Relaxed structures: V3Mo3Si2

Films of V3Mo3Si2 with (10-10) faces were cut to different thicknesses. Each has the bulk's composition, and bare surfaces. Indices refer to the conventional cell of the ordered crystal (R32). On the cubic axes of the simpler crystal in which V and Mo aren't told apart, (10-10) is of the type {211}. The in-plane lattice was held at the bulk's, and all atoms relaxed.

The (10-10) surface of V3Mo3Si2 (R32), 3.9 Å film, relaxed in r2SCAN:
16
Lattice="6.7534 0 0 0 8.2702 0 0 0 15.9204" pbc="T T F"
Mo 5.686 4.098 6.76
V 1.067 0.027 6.865
Si 3.453 0.878 6.891
Si 3.248 4.936 6.862
V 1.713 2.859 7.132
Mo 5.078 6.949 7.069
Mo 5.987 1.319 7.643
V 0.782 5.395 7.646
V 4.159 2.875 8.274
Mo 2.61 6.951 8.278
V 5.09 5.411 8.788
Mo 1.701 1.322 8.851
Si 0.076 7.392 9.029
Si 6.625 3.334 9.059
V 4.444 8.243 9.056
Mo 2.309 4.172 9.16

The (10-10) surface of V3Mo3Si2 (R32), 3.9 Å film, relaxed in PBEsol:
16
Lattice="6.7201 0 0 0 8.2253 0 0 0 15.9204" pbc="T T F"
Mo 5.678 4.078 6.775
V 1.035 0.013 6.867
Si 3.434 0.864 6.882
Si 3.24 4.905 6.856
V 1.667 2.821 7.12
Mo 5.085 6.881 7.07
Mo 5.959 1.304 7.658
V 0.781 5.363 7.669
V 4.141 2.863 8.252
Mo 2.599 6.921 8.263
V 5.027 5.405 8.801
Mo 1.725 1.344 8.85
Si 0.074 7.362 9.038
Si 6.6 3.32 9.064
Mo 2.318 4.148 9.145
V 4.395 8.212 9.054

The (10-10) surface of V3Mo3Si2 (R32), 3.9 Å film, relaxed in r2SCAN+D3(BJ):
16
Lattice="6.7187 0 0 0 8.2271 0 0 0 15.9204" pbc="T T F"
Mo 5.673 4.083 6.744
V 1.045 0.012 6.856
Si 3.43 0.864 6.883
Si 3.232 4.905 6.862
V 1.692 2.832 7.119
Mo 5.064 6.894 7.059
Mo 5.962 1.309 7.637
V 0.777 5.367 7.663
V 4.136 2.86 8.257
Mo 2.602 6.918 8.284
V 5.051 5.395 8.801
Mo 1.705 1.333 8.862
Si 0.07 7.363 9.037
Si 6.591 3.322 9.058
V 4.405 8.215 9.065
Mo 2.314 4.144 9.176

The (10-10) surface of V3Mo3Si2 (R32), 5.8 Å film, relaxed in r2SCAN:
24
Lattice="6.7534 0 0 0 8.2702 0 0 0 17.8605" pbc="T T F"
Mo 5.752 4.079 6.682
V 1 8.235 6.686
Si 3.448 0.751 7.036
V 1.645 2.842 7.013
Mo 5.13 6.95 6.973
Si 3.277 4.847 7.051
Mo 6.036 1.32 7.503
V 0.7 5.445 7.54
V 4.253 2.803 8.397
Mo 2.531 6.937 8.379
Mo 1.738 1.378 8.93
V 5.032 5.513 8.93
Si 6.739 7.532 8.91
Si 6.739 3.495 8.95
Mo 2.531 4.09 9.481
V 4.253 8.224 9.464
V 0.7 5.582 10.32
Mo 6.036 1.437 10.357
Si 3.448 2.006 10.824
Si 3.277 6.18 10.81
V 1.645 8.185 10.847
Mo 5.13 4.077 10.887
V 1 2.792 11.175
Mo 5.752 6.948 11.178

The (10-10) surface of V3Mo3Si2 (R32), 5.8 Å film, relaxed in PBEsol:
24
Lattice="6.7201 0 0 0 8.2253 0 0 0 17.8605" pbc="T T F"
Mo 5.725 4.062 6.698
V 0.991 8.187 6.701
Si 3.435 0.754 7.036
V 1.634 2.819 7.024
Mo 5.084 6.904 6.989
Si 3.259 4.811 7.059
Mo 6.003 1.314 7.511
V 0.708 5.42 7.552
V 4.236 2.785 8.401
Mo 2.523 6.898 8.369
Mo 1.735 1.371 8.93
Si 6.712 3.474 8.95
V 5.006 5.484 8.93
Si 6.712 7.493 8.911
Mo 2.523 4.069 9.491
V 4.236 8.182 9.459
Mo 6.003 1.428 10.349
V 0.708 5.547 10.308
Si 3.435 1.988 10.825
Si 3.259 6.156 10.801
V 1.634 8.148 10.836
Mo 5.084 4.063 10.872
V 0.991 2.78 11.159
Mo 5.725 6.905 11.163

The (10-10) surface of V3Mo3Si2 (R32), 5.8 Å film, relaxed in r2SCAN+D3(BJ):
24
Lattice="6.7187 0 0 0 8.2271 0 0 0 17.8605" pbc="T T F"
Mo 5.723 4.048 6.674
V 0.994 8.187 6.677
Si 3.428 0.747 7.029
V 1.639 2.825 7.009
Si 3.262 4.819 7.046
Mo 5.107 6.913 6.968
Mo 6.003 1.313 7.499
V 0.699 5.418 7.538
V 4.228 2.785 8.4
Mo 2.519 6.898 8.382
Mo 1.73 1.371 8.93
Si 6.704 3.476 8.948
V 5.002 5.485 8.93
Si 6.704 7.494 8.912
Mo 2.519 4.072 9.478
V 4.228 8.184 9.46
V 0.699 5.552 10.323
Mo 6.003 1.429 10.361
Si 3.428 1.996 10.831
Si 3.262 6.15 10.815
Mo 5.107 4.057 10.893
V 1.639 8.145 10.851
V 0.994 2.782 11.184
Mo 5.723 6.921 11.186

The (10-10) surface of V3Mo3Si2 (R32), 7.8 Å film, relaxed in r2SCAN:
32
Lattice="6.7534 0 0 0 8.2702 0 0 0 19.8005" pbc="T T F"
Mo 5.761 4.054 6.713
V 0.984 8.201 6.725
Si 3.432 0.766 7.037
V 1.644 2.878 7.034
Si 3.3 4.868 7.019
Mo 5.089 6.979 6.996
Mo 6.019 1.281 7.486
V 0.717 5.427 7.535
V 4.302 2.788 8.387
Mo 2.498 6.922 8.385
Mo 1.692 1.394 8.875
V 5.081 5.503 8.865
Si 0.02 3.46 8.998
Si 6.719 7.509 8.988
Mo 2.555 4.125 9.439
V 4.215 8.258 9.452
V 0.838 5.526 10.348
Mo 5.932 1.389 10.361
Si 3.396 2.054 10.803
Si 3.342 6.275 10.813
V 1.705 0.011 10.935
Mo 5.069 4.12 10.926
V 0.925 2.725 11.413
Mo 5.875 6.862 11.415
V 4.093 0.087 12.266
Mo 2.642 4.232 12.314
Si 6.677 0.646 12.781
V 5.021 2.635 12.766
Si 0.055 4.747 12.764
Mo 1.712 6.805 12.805
Mo 2.384 1.46 13.087
V 4.361 5.583 13.075

The (10-10) surface of V3Mo3Si2 (R32), 7.8 Å film, relaxed in PBEsol:
32
Lattice="6.7201 0 0 0 8.2253 0 0 0 19.8005" pbc="T T F"
Mo 5.741 4.035 6.725
V 0.969 8.152 6.735
Si 3.415 0.76 7.048
V 1.632 2.864 7.049
Si 3.289 4.835 7.036
Mo 5.055 6.929 7.014
Mo 5.99 1.278 7.491
V 0.718 5.403 7.544
V 4.283 2.777 8.396
Mo 2.483 6.881 8.391
Mo 1.688 1.389 8.881
V 5.048 5.473 8.883
Si 0.024 3.445 9
Si 6.685 7.468 8.988
Mo 2.545 4.103 9.448
V 4.197 8.211 9.453
V 0.837 5.498 10.347
Mo 5.905 1.381 10.352
Si 3.384 2.038 10.801
Si 3.325 6.24 10.813
V 1.688 0.01 10.917
Mo 5.048 4.095 10.92
V 0.923 2.707 11.404
Mo 5.843 6.828 11.41
V 4.078 0.08 12.256
Mo 2.63 4.205 12.309
Si 6.649 0.648 12.765
V 4.992 2.619 12.752
Si 0.055 4.724 12.752
Mo 1.695 6.779 12.787
Mo 2.381 1.449 13.075
V 4.329 5.557 13.065

The (10-10) surface of V3Mo3Si2 (R32), 7.8 Å film, relaxed in r2SCAN+D3(BJ):
32
Lattice="6.7187 0 0 0 8.2271 0 0 0 19.8005" pbc="T T F"
Mo 5.734 4.027 6.701
V 0.979 8.155 6.716
Si 3.41 0.763 7.034
V 1.634 2.859 7.028
Si 3.284 4.838 7.019
Mo 5.066 6.938 6.99
Mo 5.988 1.278 7.483
V 0.714 5.402 7.534
V 4.276 2.773 8.394
Mo 2.488 6.884 8.39
Mo 1.687 1.387 8.881
V 5.051 5.476 8.872
Si 0.018 3.444 8.993
Si 6.686 7.472 8.986
Mo 2.543 4.104 9.441
V 4.192 8.216 9.452
V 0.832 5.496 10.349
Mo 5.903 1.38 10.36
Si 3.377 2.04 10.807
Si 3.326 6.24 10.815
V 1.691 0.009 10.929
Mo 5.046 4.098 10.919
V 0.917 2.712 11.407
Mo 5.847 6.828 11.41
V 4.074 0.083 12.267
Mo 2.628 4.207 12.318
Si 6.643 0.647 12.781
V 4.994 2.626 12.773
Si 0.051 4.722 12.767
Mo 1.706 6.774 12.811
Mo 2.374 1.458 13.099
V 4.338 5.557 13.085

The (10-10) surface of V3Mo3Si2 (R32), 9.7 Å film, relaxed in r2SCAN:
40
Lattice="6.7534 0 0 0 8.2702 0 0 0 21.7405" pbc="T T F"
Mo 5.765 4.081 6.697
V 0.983 8.233 6.721
Si 3.417 0.786 7.025
V 1.618 2.871 7.001
Si 3.297 4.854 7.006
Mo 5.096 6.979 6.974
Mo 6.019 1.289 7.484
V 0.728 5.422 7.511
V 4.272 2.792 8.395
Mo 2.53 6.925 8.38
Mo 1.709 1.419 8.903
V 5.068 5.532 8.87
Si 0.004 3.47 8.983
Si 6.74 7.513 8.955
Mo 2.55 4.119 9.421
V 4.21 8.263 9.423
V 0.857 5.519 10.348
Mo 5.918 1.379 10.368
V 1.704 0 10.87
Si 3.378 2.018 10.89
Mo 5.045 4.135 10.87
Si 3.378 6.252 10.85
V 0.857 2.751 11.393
Mo 5.918 6.891 11.372
V 4.21 0.008 12.318
Mo 2.55 4.151 12.319
Si 6.74 0.758 12.785
Si 0.004 4.8 12.758
Mo 1.709 6.852 12.838
V 5.068 2.739 12.87
V 4.272 5.479 13.345
Mo 2.53 1.345 13.361
V 0.728 2.848 14.229
Mo 6.019 6.982 14.257
Si 3.297 3.416 14.734
V 1.618 5.4 14.739
Si 3.417 7.484 14.715
Mo 5.096 1.291 14.767
V 0.983 0.037 15.019
Mo 5.765 4.189 15.044

The (10-10) surface of V3Mo3Si2 (R32), 9.7 Å film, relaxed in PBEsol:
40
Lattice="6.7201 0 0 0 8.2253 0 0 0 21.7405" pbc="T T F"
Mo 5.747 4.064 6.715
V 0.963 8.181 6.738
Si 3.4 0.777 7.042
V 1.605 2.852 7.026
Si 3.286 4.82 7.026
Mo 5.061 6.931 6.998
Mo 5.991 1.282 7.491
V 0.727 5.397 7.526
V 4.255 2.773 8.411
Mo 2.515 6.881 8.388
Mo 1.704 1.41 8.913
V 5.036 5.5 8.889
Si 0.008 3.453 8.991
Si 6.706 7.472 8.966
Mo 2.541 4.097 9.431
V 4.193 8.217 9.429
Mo 5.888 1.372 10.367
V 0.856 5.49 10.351
Si 3.361 6.221 10.849
V 1.691 0 10.87
Si 3.361 2.005 10.891
Mo 5.022 4.113 10.87
V 0.856 2.735 11.39
Mo 5.888 6.853 11.373
V 4.193 0.008 12.311
Mo 2.541 4.128 12.31
Si 0.008 4.773 12.749
Si 6.706 0.753 12.775
Mo 1.704 6.815 12.827
V 5.036 2.725 12.852
V 4.255 5.452 13.33
Mo 2.515 1.344 13.353
V 0.727 2.828 14.214
Mo 5.991 6.944 14.249
Mo 5.061 1.294 14.743
Si 3.286 3.405 14.714
V 1.605 5.374 14.715
Si 3.4 7.448 14.699
V 0.963 0.044 15.003
Mo 5.747 4.162 15.025

The (10-10) surface of V3Mo3Si2 (R32), 9.7 Å film, relaxed in r2SCAN+D3(BJ):
40
Lattice="6.7187 0 0 0 8.2271 0 0 0 21.7405" pbc="T T F"
Mo 5.739 4.049 6.688
V 0.978 8.183 6.717
Si 3.399 0.779 7.029
V 1.611 2.853 7.003
Si 3.283 4.825 7.012
Mo 5.073 6.94 6.972
Mo 5.987 1.285 7.484
V 0.723 5.398 7.516
V 4.25 2.773 8.409
Mo 2.516 6.885 8.388
Mo 1.7 1.409 8.909
V 5.039 5.504 8.879
Si 0.003 3.455 8.983
Si 6.705 7.475 8.959
Mo 2.537 4.098 9.424
V 4.189 8.22 9.428
Mo 5.887 1.372 10.37
V 0.852 5.489 10.351
Si 3.359 6.22 10.85
V 1.693 0 10.87
Si 3.359 2.007 10.891
Mo 5.022 4.114 10.87
V 0.852 2.738 11.39
Mo 5.887 6.855 11.37
V 4.189 0.007 12.313
Mo 2.537 4.129 12.316
Si 6.705 0.752 12.781
Si 0.003 4.773 12.757
Mo 1.7 6.818 12.832
V 5.039 2.723 12.862
V 4.25 5.454 13.332
Mo 2.516 1.342 13.352
V 0.723 2.829 14.224
Mo 5.987 6.942 14.256
Si 3.283 3.402 14.729
V 1.611 5.374 14.738
Si 3.399 7.448 14.711
Mo 5.073 1.287 14.768
V 0.978 0.045 15.023
Mo 5.739 4.178 15.052
